Computed properties of SrCaPd2Si2 (P4mm)

This crystal was modelled from SrCaIr2Si2 (P4mm) by replacing Ir by Pd.

Method
PBEsol: plane-wave DFT (our DFT code), gave the structure
HSE06: hybrid DFT (our DFT code), relaxed for itself

Computing times, on virtual CPUs of a shared AMD EPYC server
Method | k-points | One run
PBEsol (our DFT code) | 10×10×6 | 50 s on 1 CPU
r2SCAN (our DFT code) | 10×10×6 | 92 s on 1 CPU
MS-PBEl (VASP) | 10×10×6 | not given
HSE06 (our DFT code) | 8×8×5 | 66 s on 4 CPUs
HSE12s+SOC (our DFT code) | 8×8×5 | 2.4 min on 16 CPUs
One run is the wall time to compute the 6-atom cell from scratch, at fixed geometry with those k-points, plus any analysis of its bands, orbitals and charges, which differs between methods.

The plasma energy is the unscreened one, from the bands' slopes on the Fermi surface, which was sampled on a fine grid of its own, and not on the k-mesh. It is not the plasmon's energy, which is shifted by transitions between bands. Among metals that have been measured, Drude fits to optical data mostly come within 10% of such values for simple and noble metals. They are up to about 40% lower for transition metals and their compounds, and lower still for strongly correlated ones. The mean over directions is a root mean square, and can be far from the value in any one direction: here the values in the basal plane and along c differ by a factor of up to 1.9. The resistivity is only the part that phonons cause in a perfect, ordered crystal, by the Boltzmann equation with harmonic phonons and no thermal expansion. In tests, half of 74 compounds measured 1.1 to 2 times r2SCAN's value, or 1.2 to 2.1 times PBEsol's, in part from their defects. A quarter measured more, carbides often several times as much, and a few about a third less than was computed. The mean over directions is the inverse of the mean conductivity, and is near a polycrystal's value. HSE06 tends to make a metal's bands too wide and its moments too large, so a GGA is often nearer to measurement.

Structure
The crystal is tetragonal (P4mm). Its primitive cell in POSCAR format:
SrCaPd2Si2
1.0
4.2835 0 0
0 4.2835 0
0 0 6.9106
Si Ca Sr Pd
2 1 1 2
Direct
0 0 0.4782
0.5 0.5 0.8376
0.5 0.5 0.3422
0 0 0.003
0.5 0 0.6569
0 0.5 0.6569

Properties
Formation energy (eV/atom): PBEsol gives −0.700, HSE06 gives −0.700
Volume per atom (Å³): PBEsol gives 21.13, HSE06 gives 21.89
Resistivity from phonons at 300 K (mean over directions), in μΩ cm: PBEsol gives 36.7
Drude plasma energy (mean over directions), in eV: PBEsol gives 4.27

It has no band gap in PBEsol. It has none in HSE06 or HSE12s+SOC either.

Stability
At 0 K, PBEsol finds no imaginary vibration in a supercell of 108 atoms.